Relaxed structures: ScBi2FeO6

One point defect at a time was put into ScBi2FeO6: O vacancy (3-fold site); Fe-on-Bi antisite (site 1 of 2); Bi vacancy (site 2 of 2). The perfect cell has 30 atoms. Its lattice was held, and the atoms relaxed.

A neutral Fe-on-Bi antisite (site 1 of 2) in ScBi2FeO6 (R3), 30-atom cell, spin-polarized, relaxed in PBE (VASP):
30
Lattice="-5.7121 0 0 -2.8561 -4.9468 0 0 0 14.4133" pbc="T T T"
Bi 0 0 0.06
Fe -5.712 -3.298 0.834
O -4.434 -4.518 1.691
O -7.408 -3.794 1.691
O -5.294 -1.581 1.691
Bi -2.856 -1.649 2.506
Sc 0 0 3.24
O -3.393 -3.158 4.104
O -1.281 -1.36 4.104
O -3.894 -0.429 4.104
Bi -5.712 -3.298 4.836
Fe -2.856 -1.649 5.733
O -5.001 -4.889 6.496
O -7.445 -3.118 6.496
O -4.69 -1.887 6.496
Fe 0 0 7.626
Sc -5.712 -3.298 7.877
O -7.014 -4.636 8.816
O -3.902 -3.756 8.816
O -6.22 -1.501 8.816
Bi -2.856 -1.649 9.559
Fe 0 0 10.425
O -2.419 -3.227 11.233
O -4.442 -1.239 11.233
O -1.708 -0.481 11.233
Bi -5.712 -3.298 12.089
Sc -2.856 -1.649 12.757
O -6.184 -4.831 13.694
O -4.148 -2.94 13.694
O -6.804 -2.123 13.694

A neutral Bi vacancy (site 2 of 2) in ScBi2FeO6 (R3), 30-atom cell, spin-polarized, relaxed in PBE (VASP):
29
Lattice="-5.7121 0 0 -2.8561 -4.9468 0 0 0 14.4133" pbc="T T T"
Fe -5.712 -3.298 0.846
O -4.632 -4.371 1.786
O -7.182 -3.697 1.786
O -5.323 -1.825 1.786
Bi -2.856 -1.649 2.388
Sc 0 0 2.915
O -3.305 -3.194 4.003
O -1.293 -1.265 4.003
O -3.97 -0.487 4.003
Bi -5.712 -3.298 4.655
Fe -2.856 -1.649 5.541
O -5.303 -4.886 6.41
O -7.292 -2.858 6.41
O -4.541 -2.15 6.41
Bi 0 0 7.226
Sc -5.712 -3.298 7.901
O -7.058 -4.532 8.899
O -3.971 -3.846 8.899
O -6.108 -1.515 8.899
Bi -2.856 -1.649 9.696
Fe 0 0 10.374
O -2.62 -3.278 11.26
O -4.385 -1.039 11.26
O -1.564 -0.63 11.26
Bi -5.712 -3.298 12.309
Sc -2.856 -1.649 13.058
O -5.962 -4.792 13.882
O -4.293 -2.767 13.882
O -6.881 -2.334 13.882
